Crystal record: IrCo4Rh2 (R3m)

IrCo4Rh2 was modelled from IrCo4Ni2 (R3m; itself made from Co by substitution) by replacing Ni by Rh.

Method
PBEsol: plane-wave DFT (VASP), gave the structure
MACE-MPA-0: machine-learned potential, relaxed for itself

Computing times, on virtual CPUs of a shared Intel Xeon server
Method | k-points | One run
PBEsol (VASP) | 15×15×15 | 5.3 min on 16 CPUs
MACE-MPA-0 | n/a | under 1 s on 1 CPU
One run is the wall time to compute the 7-atom cell from scratch, at fixed geometry with those k-points, plus any analysis of its bands, orbitals and charges, which differs between methods.

The density of states is a broadened average over interpolated bands, and can be 20% or more from the value at the Fermi level itself. The spins were started parallel, and another order may lie lower.

Structure
Trigonal, R3m (No. 160, hexagonal axes), with a = 2.603 Å, c = 43.281 Å
Co 3a (0, 0, 0.7172), 3a (0, 0, 0.4277), 3a (0, 0, 0.8582), 3a (0, 0, 0.5685)
Rh 3a (0, 0, 0.1428), 3a (0, 0, 0.2834)
Ir 3a (0, 0, 0.0022)

Properties
Property | PBEsol | MACE-MPA-0
Formation energy (eV/atom) | 0.086 | 0.078
Spin moment per atom (μB) | 1.04 | n/a
Volume per atom (Å³) | 12.09 | 12.73
Bulk modulus (GPa) | n/a | 249
Density of states at E_F (states/eV per atom) | 1.22 | n/a

It has no band gap in PBEsol, and the states at the Fermi level are mainly Co d and Rh d.

Stability
At 0 K, MACE-MPA-0 finds no imaginary vibration at the zone centre. In PBEsol it is unstable against its elements.